Relaxed structures: Mo2RuNi

In Mo2RuNi, one Ni atom in 8 was replaced by Mn, Co or Cu. All runs used one cell of 32 atoms, in which the atoms and the lattice relaxed.

Mo2RuNi (P4/mmm), relaxed in PBEsol:
{"group": "P4/mmm", "cell": {"a": 3.769, "c": 3.802}, "sites": [["Mo", "2e", 0, 0.5, 0.5], ["Ni", "1a", 0, 0, 0], ["Ru", "1c", 0.5, 0.5, 0]]}

Mo2RuNi (P4/mmm), relaxed in r2SCAN+rVV10:
{"group": "P4/mmm", "cell": {"a": 3.779, "c": 3.81}, "sites": [["Mo", "2e", 0, 0.5, 0.5], ["Ni", "1a", 0, 0, 0], ["Ru", "1c", 0.5, 0.5, 0]]}

Mn substituting for Ni in Mo2RuNi (P4/mmm), 1 in 8, spin-polarized, relaxed in r2SCAN:
{"group": "I4/mmm", "cell": {"a": 10.725, "c": 7.686}, "sites": [["Mn", "2a", 0, 0, 0], ["Mo", "16k", 0.1245, 0.3755, 0.25], ["Mo", "16m", 0.1263, 0.1263, 0.2559], ["Ni", "2b", 0, 0, 0.5], ["Ni", "4c", 0, 0.5, 0], ["Ni", "8h", 0.2489, 0.2489, 0], ["Ru", "8i", 0, 0.2504, 0], ["Ru", "8j", 0, 0.2521, 0.5]]}

Mn substituting for Ni in Mo2RuNi (P4/mmm), 1 in 8, spin-polarized, relaxed in PBEsol:
{"group": "I4/mmm", "cell": {"a": 10.68, "c": 7.598}, "sites": [["Mn", "2a", 0, 0, 0], ["Mo", "16k", 0.1247, 0.3753, 0.25], ["Mo", "16m", 0.1248, 0.1248, 0.2504], ["Ni", "2b", 0, 0, 0.5], ["Ni", "4c", 0, 0.5, 0], ["Ni", "8h", 0.2495, 0.2495, 0], ["Ru", "8i", 0, 0.2513, 0], ["Ru", "8j", 0, 0.2511, 0.5]]}

Mn substituting for Ni in Mo2RuNi (P4/mmm), 1 in 8, spin-polarized, relaxed in r2SCAN+rVV10:
{"group": "I4/mmm", "cell": {"a": 10.696, "c": 7.665}, "sites": [["Mn", "2a", 0, 0, 0], ["Mo", "16k", 0.1245, 0.3755, 0.25], ["Mo", "16m", 0.1262, 0.1262, 0.2556], ["Ni", "2b", 0, 0, 0.5], ["Ni", "4c", 0, 0.5, 0], ["Ni", "8h", 0.2489, 0.2489, 0], ["Ru", "8i", 0, 0.2504, 0], ["Ru", "8j", 0, 0.2521, 0.5]]}

Co substituting for Ni in Mo2RuNi (P4/mmm), 1 in 8, relaxed in r2SCAN:
{"group": "I4/mmm", "cell": {"a": 10.725, "c": 7.62}, "sites": [["Co", "2a", 0, 0, 0], ["Mo", "16k", 0.125, 0.375, 0.25], ["Mo", "16m", 0.1245, 0.1245, 0.2486], ["Ni", "2b", 0, 0, 0.5], ["Ni", "4c", 0, 0.5, 0], ["Ni", "8h", 0.2498, 0.2498, 0.5], ["Ru", "8i", 0, 0.2506, 0], ["Ru", "8j", 0, 0.2502, 0.5]]}

Co substituting for Ni in Mo2RuNi (P4/mmm), 1 in 8, relaxed in PBEsol:
{"group": "I4/mmm", "cell": {"a": 10.672, "c": 7.583}, "sites": [["Co", "2a", 0, 0, 0], ["Mo", "16k", 0.125, 0.375, 0.25], ["Mo", "16m", 0.1245, 0.1245, 0.2487], ["Ni", "2b", 0, 0, 0.5], ["Ni", "4c", 0, 0.5, 0], ["Ni", "8h", 0.2498, 0.2498, 0.5], ["Ru", "8i", 0, 0.2505, 0], ["Ru", "8j", 0, 0.2502, 0.5]]}

Co substituting for Ni in Mo2RuNi (P4/mmm), 1 in 8, relaxed in r2SCAN+rVV10:
{"group": "I4/mmm", "cell": {"a": 10.698, "c": 7.6}, "sites": [["Co", "2a", 0, 0, 0], ["Mo", "16k", 0.125, 0.375, 0.25], ["Mo", "16m", 0.1245, 0.1245, 0.2486], ["Ni", "2b", 0, 0, 0.5], ["Ni", "4c", 0, 0.5, 0], ["Ni", "8h", 0.2498, 0.2498, 0.5], ["Ru", "8i", 0, 0.2506, 0], ["Ru", "8j", 0, 0.2502, 0.5]]}

Cu substituting for Ni in Mo2RuNi (P4/mmm), 1 in 8, relaxed in r2SCAN:
{"group": "I4/mmm", "cell": {"a": 10.714, "c": 7.661}, "sites": [["Cu", "2a", 0, 0, 0], ["Mo", "16k", 0.1249, 0.3751, 0.25], ["Mo", "16m", 0.1257, 0.1257, 0.252], ["Ni", "2b", 0, 0, 0.5], ["Ni", "4c", 0, 0.5, 0], ["Ni", "8h", 0.2497, 0.2497, 0], ["Ru", "8i", 0, 0.2507, 0], ["Ru", "8j", 0, 0.2501, 0.5]]}

Cu substituting for Ni in Mo2RuNi (P4/mmm), 1 in 8, relaxed in PBEsol:
{"group": "I4/mmm", "cell": {"a": 10.659, "c": 7.625}, "sites": [["Cu", "2a", 0, 0, 0], ["Mo", "16k", 0.1249, 0.3751, 0.25], ["Mo", "16m", 0.1257, 0.1257, 0.2519], ["Ni", "2b", 0, 0, 0.5], ["Ni", "4c", 0, 0.5, 0], ["Ni", "8h", 0.2498, 0.2498, 0], ["Ru", "8i", 0, 0.2507, 0], ["Ru", "8j", 0, 0.2501, 0.5]]}

Cu substituting for Ni in Mo2RuNi (P4/mmm), 1 in 8, relaxed in r2SCAN+rVV10:
{"group": "I4/mmm", "cell": {"a": 10.686, "c": 7.641}, "sites": [["Cu", "2a", 0, 0, 0], ["Mo", "16k", 0.1249, 0.3751, 0.25], ["Mo", "16m", 0.1257, 0.1257, 0.2519], ["Ni", "2b", 0, 0, 0.5], ["Ni", "4c", 0, 0.5, 0], ["Ni", "8h", 0.2497, 0.2497, 0], ["Ru", "8i", 0, 0.2507, 0], ["Ru", "8j", 0, 0.2501, 0.5]]}
